Relaxed structures: GdPt2Ge2

Films of GdPt2Ge2 with (100) faces were cut to different thicknesses. Each has the bulk's composition, and bare surfaces. The in-plane lattice was held at the bulk's, and all atoms relaxed.

GdPt2Ge2 (P4/nmm), spin-polarized, relaxed in r2SCAN:
{"group": "P4/nmm", "origin": 2, "cell": {"a": 4.318, "c": 9.977}, "sites": [["Gd", "2c", 0.25, 0.25, 0.7478], ["Ge", "2b", 0.25, 0.75, 0.5], ["Ge", "2c", 0.25, 0.25, 0.1311], ["Pt", "2a", 0.25, 0.75, 0], ["Pt", "2c", 0.25, 0.25, 0.3749]]}

The (100) surface of GdPt2Ge2 (P4/nmm), 4.3 Å film, spin-polarized, relaxed in PBEsol:
10
Lattice="4.2649 0 0 0 10.0527 0 0 0 15.1322" pbc="T T F"
Ge 2.132 5.017 5.855
Ge 0 1.699 6.475
Gd 0 7.216 6.61
Pt 0 4.173 6.937
Pt 2.132 0.601 6.991
Pt 0 9.451 8.142
Pt 2.132 5.88 8.196
Gd 2.132 2.837 8.522
Ge 2.132 8.353 8.657
Ge 0 5.036 9.278

The (100) surface of GdPt2Ge2 (P4/nmm), 4.3 Å film, spin-polarized, relaxed in r2SCAN:
10
Lattice="4.3178 0 0 0 9.9772 0 0 0 15.1322" pbc="T T F"
Ge 2.159 4.992 5.867
Ge 0 1.634 6.422
Gd 0 7.191 6.625
Pt 2.159 0.562 6.94
Pt 0 4.114 6.936
Pt 2.159 5.863 8.196
Pt 0 9.415 8.192
Gd 2.159 2.786 8.507
Ge 2.159 8.343 8.71
Ge 0 4.986 9.265

The (100) surface of GdPt2Ge2 (P4/nmm), 6.4 Å film, spin-polarized, relaxed in PBEsol:
15
Lattice="4.2649 0 0 0 10.0527 0 0 0 17.2645" pbc="T T F"
Ge 2.132 5.07 6.241
Ge 0 1.287 6.393
Pt 0 3.779 6.551
Pt 2.132 0.145 6.747
Gd 0 7.458 6.711
Gd 2.132 2.529 8.632
Ge 0 5.015 8.632
Pt 2.132 6.224 8.632
Ge 2.132 8.645 8.632
Pt 0 10.008 8.632
Pt 2.132 0.145 10.517
Gd 0 7.458 10.554
Pt 0 3.779 10.714
Ge 0 1.287 10.871
Ge 2.132 5.07 11.024

The (100) surface of GdPt2Ge2 (P4/nmm), 6.4 Å film, spin-polarized, relaxed in r2SCAN:
15
Lattice="4.3178 0 0 0 9.9772 0 0 0 17.2645" pbc="T T F"
Ge 2.159 5.041 6.209
Ge 0 1.26 6.389
Pt 0 3.774 6.527
Pt 2.159 0.143 6.73
Gd 0 7.395 6.682
Gd 2.159 2.524 8.632
Ge 0 4.976 8.632
Pt 2.159 6.154 8.632
Ge 2.159 8.583 8.632
Pt 0 9.926 8.632
Pt 2.159 0.143 10.534
Gd 0 7.395 10.583
Pt 0 3.774 10.738
Ge 0 1.26 10.875
Ge 2.159 5.041 11.055

The (100) surface of GdPt2Ge2 (P4/nmm), 8.5 Å film, spin-polarized, relaxed in PBEsol:
20
Lattice="4.2649 0 0 0 10.0527 0 0 0 19.3967" pbc="T T F"
Ge 0 1.134 6.325
Ge 2.132 5.002 6.261
Pt 0 3.651 6.526
Pt 2.132 0.056 6.789
Gd 0 7.504 6.786
Gd 2.132 2.554 8.508
Ge 0 4.981 8.593
Pt 2.132 6.227 8.58
Pt 0 9.995 8.662
Ge 2.132 8.631 8.777
Ge 0 1.422 10.62
Pt 2.132 0.057 10.735
Pt 0 3.826 10.816
Ge 2.132 5.072 10.804
Gd 0 7.499 10.889
Gd 2.132 2.548 12.611
Pt 0 9.997 12.608
Pt 2.132 6.402 12.871
Ge 0 5.051 13.136
Ge 2.132 8.918 13.072

The (100) surface of GdPt2Ge2 (P4/nmm), 8.5 Å film, spin-polarized, relaxed in r2SCAN:
20
Lattice="4.3178 0 0 0 9.9772 0 0 0 19.3967" pbc="T T F"
Ge 2.159 4.988 6.22
Ge 0 1.119 6.315
Pt 0 3.659 6.493
Pt 2.159 0.056 6.749
Gd 0 7.428 6.745
Gd 2.159 2.548 8.494
Ge 0 4.953 8.581
Pt 2.159 6.166 8.583
Pt 0 9.93 8.648
Ge 2.159 8.58 8.758
Ge 0 1.397 10.639
Pt 2.159 0.047 10.748
Pt 0 3.811 10.814
Ge 2.159 5.024 10.816
Gd 0 7.429 10.903
Pt 0 9.921 12.647
Gd 2.159 2.549 12.652
Pt 2.159 6.318 12.903
Ge 2.159 8.858 13.081
Ge 0 4.989 13.176
